Relaxed structures: Zr4Pd5In

A uniaxial stress strained Zr4Pd5In along [110]. Positive strain is tensile. The atoms and the rest of the lattice relaxed, so that the only stress is the imposed one.

Zr4Pd5In (P4/mmm), unstable to distortion according to a learned potential, relaxed in r2SCAN+D3(BJ):
{"group": "P4/mmm", "cell": {"a": 3.333, "c": 16.369}, "sites": [["In", "1b", 0, 0, 0.5], ["Pd", "1c", 0.5, 0.5, 0], ["Pd", "2h", 0.5, 0.5, 0.2055], ["Pd", "2h", 0.5, 0.5, 0.3977], ["Zr", "2g", 0, 0, 0.1007], ["Zr", "2g", 0, 0, 0.3037]]}

Zr4Pd5In (P4/mmm), unstable to distortion according to a learned potential, relaxed in HISS:
{"group": "P4/mmm", "cell": {"a": 3.349, "c": 16.491}, "sites": [["In", "1b", 0, 0, 0.5], ["Pd", "1c", 0.5, 0.5, 0], ["Pd", "2h", 0.5, 0.5, 0.2069], ["Pd", "2h", 0.5, 0.5, 0.3938], ["Zr", "2g", 0, 0, 0.1006], ["Zr", "2g", 0, 0, 0.3037]]}

Zr4Pd5In (P4/mmm), -1% uniaxial strain along [110], relaxed in r2SCAN:
{"group": "Cmmm", "cell": {"a": 4.698, "b": 4.741, "c": 16.579}, "sites": [["In", "2d", 0, 0, 0.5], ["Pd", "2b", 0, 0.5, 0], ["Pd", "4l", 0, 0.5, 0.2052], ["Pd", "4l", 0, 0.5, 0.3965], ["Zr", "4k", 0, 0, 0.1008], ["Zr", "4k", 0, 0, 0.3036]]}

Zr4Pd5In (P4/mmm), -1% uniaxial strain along [110], relaxed in PBEsol:
{"group": "Cmmm", "cell": {"a": 4.722, "b": 4.728, "c": 16.131}, "sites": [["In", "2d", 0, 0, 0.5], ["Pd", "2b", 0, 0.5, 0], ["Pd", "4l", 0, 0.5, 0.2048], ["Pd", "4l", 0, 0.5, 0.3965], ["Zr", "4k", 0, 0, 0.0998], ["Zr", "4k", 0, 0, 0.3024]]}

Zr4Pd5In (P4/mmm), -1% uniaxial strain along [110], relaxed in r2SCAN+D3(BJ):
{"group": "Cmmm", "cell": {"a": 4.662, "b": 4.706, "c": 16.525}, "sites": [["In", "2d", 0, 0, 0.5], ["Pd", "2b", 0, 0.5, 0], ["Pd", "4l", 0, 0.5, 0.2046], ["Pd", "4l", 0, 0.5, 0.3986], ["Zr", "4k", 0, 0, 0.101], ["Zr", "4k", 0, 0, 0.3037]]}

Zr4Pd5In (P4/mmm), -1% uniaxial strain along [110], relaxed in HSE06:
{"group": "Cmmm", "cell": {"a": 4.697, "b": 4.752, "c": 16.558}, "sites": [["In", "2d", 0, 0, 0.5], ["Pd", "2b", 0, 0.5, 0], ["Pd", "4l", 0, 0.5, 0.206], ["Pd", "4l", 0, 0.5, 0.3932], ["Zr", "4k", 0, 0, 0.1005], ["Zr", "4k", 0, 0, 0.3032]]}

Zr4Pd5In (P4/mmm), +1% uniaxial strain along [110], relaxed in r2SCAN:
{"group": "Cmmm", "cell": {"a": 4.761, "b": 4.793, "c": 16.252}, "sites": [["In", "2d", 0, 0, 0.5], ["Pd", "2b", 0, 0.5, 0], ["Pd", "4l", 0, 0.5, 0.2054], ["Pd", "4l", 0, 0.5, 0.395], ["Zr", "4k", 0, 0, 0.0998], ["Zr", "4k", 0, 0, 0.3029]]}

Zr4Pd5In (P4/mmm), +1% uniaxial strain along [110], relaxed in PBEsol:
{"group": "Cmmm", "cell": {"a": 4.789, "b": 4.818, "c": 15.64}, "sites": [["In", "2d", 0, 0, 0.5], ["Pd", "2b", 0, 0.5, 0], ["Pd", "4l", 0, 0.5, 0.2045], ["Pd", "4l", 0, 0.5, 0.3947], ["Zr", "4k", 0, 0, 0.0978], ["Zr", "4k", 0, 0, 0.3007]]}

Zr4Pd5In (P4/mmm), +1% uniaxial strain along [110], relaxed in r2SCAN+D3(BJ):
{"group": "Cmmm", "cell": {"a": 4.727, "b": 4.756, "c": 16.198}, "sites": [["In", "2d", 0, 0, 0.5], ["Pd", "2b", 0, 0.5, 0], ["Pd", "4l", 0, 0.5, 0.2054], ["Pd", "4l", 0, 0.5, 0.397], ["Zr", "4k", 0, 0, 0.1001], ["Zr", "4k", 0, 0, 0.3032]]}

Zr4Pd5In (P4/mmm), +1% uniaxial strain along [110], relaxed in HSE06:
{"group": "Cmmm", "cell": {"a": 4.736, "b": 4.792, "c": 16.363}, "sites": [["In", "2d", 0, 0, 0.5], ["Pd", "2b", 0, 0.5, 0], ["Pd", "4l", 0, 0.5, 0.2063], ["Pd", "4l", 0, 0.5, 0.3929], ["Zr", "4k", 0, 0, 0.0999], ["Zr", "4k", 0, 0, 0.303]]}

Zr4Pd5In (P4/mmm), +2% uniaxial strain along [110], relaxed in r2SCAN:
{"group": "Cmmm", "cell": {"a": 4.776, "b": 4.841, "c": 16.062}, "sites": [["In", "2d", 0, 0, 0.5], ["Pd", "2b", 0, 0.5, 0], ["Pd", "4l", 0, 0.5, 0.205], ["Pd", "4l", 0, 0.5, 0.3943], ["Zr", "4k", 0, 0, 0.0989], ["Zr", "4k", 0, 0, 0.3022]]}

Zr4Pd5In (P4/mmm), +2% uniaxial strain along [110], relaxed in PBEsol:
{"group": "Cmmm", "cell": {"a": 4.8, "b": 4.865, "c": 15.473}, "sites": [["In", "2d", 0, 0, 0.5], ["Pd", "2b", 0, 0.5, 0], ["Pd", "4l", 0, 0.5, 0.204], ["Pd", "4l", 0, 0.5, 0.3946], ["Zr", "4k", 0, 0, 0.0974], ["Zr", "4k", 0, 0, 0.3001]]}

Zr4Pd5In (P4/mmm), +2% uniaxial strain along [110], relaxed in r2SCAN+D3(BJ):
{"group": "Cmmm", "cell": {"a": 4.751, "b": 4.803, "c": 15.975}, "sites": [["In", "2d", 0, 0, 0.5], ["Pd", "2b", 0, 0.5, 0], ["Pd", "4l", 0, 0.5, 0.2051], ["Pd", "4l", 0, 0.5, 0.3962], ["Zr", "4k", 0, 0, 0.0992], ["Zr", "4k", 0, 0, 0.3024]]}

Zr4Pd5In (P4/mmm), +2% uniaxial strain along [110], relaxed in HSE06:
{"group": "Cmmm", "cell": {"a": 4.728, "b": 4.839, "c": 16.273}, "sites": [["In", "2d", 0, 0, 0.5], ["Pd", "2b", 0, 0.5, 0], ["Pd", "4l", 0, 0.5, 0.2061], ["Pd", "4l", 0, 0.5, 0.3927], ["Zr", "4k", 0, 0, 0.0996], ["Zr", "4k", 0, 0, 0.3028]]}

Zr4Pd5In (P4/mmm), +2% uniaxial strain along [110], relaxed in HISS:
{"group": "Cmmm", "cell": {"a": 4.714, "b": 4.83, "c": 16.333}, "sites": [["In", "2d", 0, 0, 0.5], ["Pd", "2b", 0, 0.5, 0], ["Pd", "4l", 0, 0.5, 0.207], ["Pd", "4l", 0, 0.5, 0.3936], ["Zr", "4k", 0, 0, 0.1002], ["Zr", "4k", 0, 0, 0.3036]]}

Zr4Pd5In (P4/mmm), +2% uniaxial strain along [110], other dimensions held, relaxed in r2SCAN:
{"group": "Cmmm", "cell": {"a": 4.746, "b": 4.841, "c": 16.44}, "sites": [["In", "2d", 0, 0, 0.5], ["Pd", "2b", 0, 0.5, 0], ["Pd", "4l", 0, 0.5, 0.2051], ["Pd", "4l", 0, 0.5, 0.3927], ["Zr", "4k", 0, 0, 0.0998], ["Zr", "4k", 0, 0, 0.3028]]}

Zr4Pd5In (P4/mmm), +2% uniaxial strain along [110], other dimensions held, relaxed in PBEsol:
{"group": "Cmmm", "cell": {"a": 4.77, "b": 4.865, "c": 15.839}, "sites": [["In", "2d", 0, 0, 0.5], ["Pd", "2b", 0, 0.5, 0], ["Pd", "4l", 0, 0.5, 0.2042], ["Pd", "4l", 0, 0.5, 0.3927], ["Zr", "4k", 0, 0, 0.0979], ["Zr", "4k", 0, 0, 0.3007]]}

Zr4Pd5In (P4/mmm), +2% uniaxial strain along [110], other dimensions held, relaxed in r2SCAN+D3(BJ):
{"group": "Cmmm", "cell": {"a": 4.709, "b": 4.803, "c": 16.39}, "sites": [["In", "2d", 0, 0, 0.5], ["Pd", "2b", 0, 0.5, 0], ["Pd", "4l", 0, 0.5, 0.2054], ["Pd", "4l", 0, 0.5, 0.3955], ["Zr", "4k", 0, 0, 0.1002], ["Zr", "4k", 0, 0, 0.3032]]}

Zr4Pd5In (P4/mmm), +2% uniaxial strain along [110], other dimensions held, relaxed in HSE06:
{"group": "Cmmm", "cell": {"a": 4.745, "b": 4.839, "c": 16.459}, "sites": [["In", "2d", 0, 0, 0.5], ["Pd", "2b", 0, 0.5, 0], ["Pd", "4l", 0, 0.5, 0.206], ["Pd", "4l", 0, 0.5, 0.3912], ["Zr", "4k", 0, 0, 0.0997], ["Zr", "4k", 0, 0, 0.3026]]}
